Relaxed structures: Ga4Se3S

One point defect at a time was put into Ga4Se3S: Ga-on-S antisite; Se vacancy (site 1 of 3); Se vacancy (site 3 of 3). The perfect cell has 32 atoms. Its lattice was held, and the atoms relaxed.

A neutral Se vacancy (site 1 of 3) in Ga4Se3S (P3m1), 32-atom cell, relaxed in PBE+D3(BJ) (GPAW):
{"group": "P3m1", "cell": {"a": 7.476, "c": 15.751}, "sites": [["Ga", "1a", 0, 0, 0.0776], ["Ga", "1a", 0, 0, 0.9221], ["Ga", "1b", "1/3", "2/3", 0.42], ["Ga", "1b", "1/3", "2/3", 0.5762], ["Ga", "3d", 0.3331, 0.1665, 0.4229], ["Ga", "3d", 0.3331, 0.1666, 0.5785], ["Ga", "3d", 0.5034, 0.0068, 0.9189], ["Ga", "3d", 0.5164, 0.0328, 0.077], ["S", "1c", "2/3", "1/3", 0.8474], ["S", "3d", 0.1665, 0.333, 0.8559], ["Se", "1a", 0, 0, 0.3464], ["Se", "1a", 0, 0, 0.6551], ["Se", "3d", 0.0017, 0.5009, 0.654], ["Se", "3d", 0.1685, 0.337, 0.1496], ["Se", "3d", 0.5015, 0.003, 0.3452]]}

A neutral Se vacancy (site 3 of 3) in Ga4Se3S (P3m1), 32-atom cell, relaxed in PBE+D3(BJ) (GPAW):
{"group": "P3m1", "cell": {"a": 7.476, "c": 15.751}, "sites": [["Ga", "1a", 0, 0, 0.0724], ["Ga", "1a", 0, 0, 0.9165], ["Ga", "1b", "1/3", "2/3", 0.4287], ["Ga", "1b", "1/3", "2/3", 0.584], ["Ga", "3d", 0.0011, 0.5005, 0.0711], ["Ga", "3d", 0.0011, 0.5006, 0.9151], ["Ga", "3d", 0.2999, 0.15, 0.5836], ["Ga", "3d", 0.3257, 0.1628, 0.4259], ["S", "1c", "2/3", "1/3", 0.8507], ["S", "3d", 0.1657, 0.3315, 0.8491], ["Se", "1a", 0, 0, 0.3433], ["Se", "1c", "2/3", "1/3", 0.1469], ["Se", "3d", 0.1671, 0.3342, 0.1482], ["Se", "3d", 0.5, 0, 0.3519], ["Se", "3d", 0.5018, 0.0036, 0.6558]]}
